Relaxed structures: Bi2Te3

In a sheet of Bi2Te3, every Bi atom was replaced by Sc or Sb. Each began in the structure of Bi2Te3, and the atoms and the in-plane lattice relaxed within its symmetry.

A sheet of Sc2Te3, relaxed in PBEsol:
5
Lattice="4.0753 0 0 -2.0377 3.5294 0 0 0 19.8903" pbc="T T F"
Te 0 2.353 6.529
Sc 2.038 1.176 8.065
Te 0 0 9.945
Sc 0 2.353 11.825
Te 2.038 1.176 13.361
